Relaxed structures: BeCdSeTe

The amount of Sb in BeCdSeTe was varied, by putting it in place of one Se atom in cells of 36 and 16 atoms. In each cell the atoms and the lattice relaxed.

BeCdSeTe (P3m1), relaxed in r2SCAN (VASP):
{"group": "P3m1", "cell": {"a": 4.143, "c": 6.902}, "sites": [["Be", "1a", 0, 0, 0.5164], ["Cd", "1c", "2/3", "1/3", 0.9958], ["Se", "1a", 0, 0, 0.8371], ["Te", "1c", "2/3", "1/3", 0.4007]]}

Sb substituting for Se in BeCdSeTe (P3m1), 11.1% Sb, spin-polarized, relaxed in r2SCAN (VASP):
{"group": "R3m", "cell": {"a": 12.434, "c": 20.9}, "sites": [["Be", "3a", 0, 0, 0.0494], ["Be", "3a", 0, 0, 0.3813], ["Be", "3a", 0, 0, 0.7274], ["Be", "18c", 0.0006, 0.3337, 0.3828], ["Cd", "9b", 0.2209, 0.4418, 0.5592], ["Cd", "9b", 0.2213, 0.4426, 0.2193], ["Cd", "9b", 0.2219, 0.4437, 0.8894], ["Sb", "3a", 0, 0, 0.6137], ["Se", "3a", 0, 0, 0.275], ["Se", "3a", 0, 0, 0.9433], ["Se", "18c", 0.001, 0.3356, 0.9434], ["Te", "9b", 0.2208, 0.4416, 0.4252], ["Te", "9b", 0.2217, 0.4434, 0.086], ["Te", "9b", 0.2221, 0.4442, 0.755]]}

Sb substituting for Se in BeCdSeTe (P3m1), 11.1% Sb, spin-polarized, relaxed in PBEsol (VASP):
{"group": "R3m", "cell": {"a": 12.318, "c": 20.722}, "sites": [["Be", "3a", 0, 0, 0.0498], ["Be", "3a", 0, 0, 0.3817], ["Be", "3a", 0, 0, 0.7282], ["Be", "18c", 0.0007, 0.3339, 0.3832], ["Cd", "9b", 0.2207, 0.4414, 0.5591], ["Cd", "9b", 0.2218, 0.4436, 0.8891], ["Cd", "9b", 0.2218, 0.4437, 0.219], ["Sb", "3a", 0, 0, 0.6141], ["Se", "3a", 0, 0, 0.2749], ["Se", "3a", 0, 0, 0.9431], ["Se", "18c", 0.0009, 0.336, 0.9434], ["Te", "9b", 0.2208, 0.4416, 0.4251], ["Te", "9b", 0.2217, 0.4433, 0.0858], ["Te", "9b", 0.2221, 0.4442, 0.7548]]}

Sb substituting for Se in BeCdSeTe (P3m1), 25% Sb, relaxed in r2SCAN (VASP):
16
Lattice="-4.1402 0.0008 -7.0597 4.1402 0.0008 -7.0597 -4.1402 -7.1629 0.0008" pbc="T T T"
Te -4.149 -4.753 -11.298
Te -2.07 -1.209 -11.213
Be -2.07 -5.986 -10.658
Be 0.015 -2.384 -10.443
Sb -2.07 -6.006 -8.283
Se -6.21 -5.945 -8.208
Se -4.181 -2.378 -8.218
Se 0.041 -2.378 -8.218
Cd -2.07 -1.21 -7.147
Cd -4.141 -4.748 -7.032
Cd 0.001 -4.748 -7.032
Cd 2.07 -1.22 -6.942
Te -2.07 -1.224 -4.317
Te -4.132 -4.754 -4.238
Be -2.07 -5.961 -3.378
Be -0.015 -2.385 -3.383

Sb substituting for Se in BeCdSeTe (P3m1), 25% Sb, relaxed in PBEsol (VASP):
16
Lattice="-4.0973 0.0003 -7.0063 4.0973 0.0003 -7.0063 -4.0973 -7.0882 0.0003" pbc="T T T"
Te -4.108 -4.704 -11.209
Te -2.049 -1.196 -11.117
Be -2.049 -5.926 -10.601
Be 0.018 -2.359 -10.372
Sb -2.049 -5.951 -8.238
Se -4.143 -2.352 -8.154
Se 0.046 -2.352 -8.154
Se -6.146 -5.881 -8.139
Cd -2.049 -1.201 -7.092
Cd -4.09 -4.699 -6.973
Cd -0.008 -4.699 -6.973
Cd 2.049 -1.205 -6.872
Te -2.049 -1.214 -4.288
Te -4.086 -4.704 -4.203
Be -2.049 -5.898 -3.356
Be -0.018 -2.359 -3.365
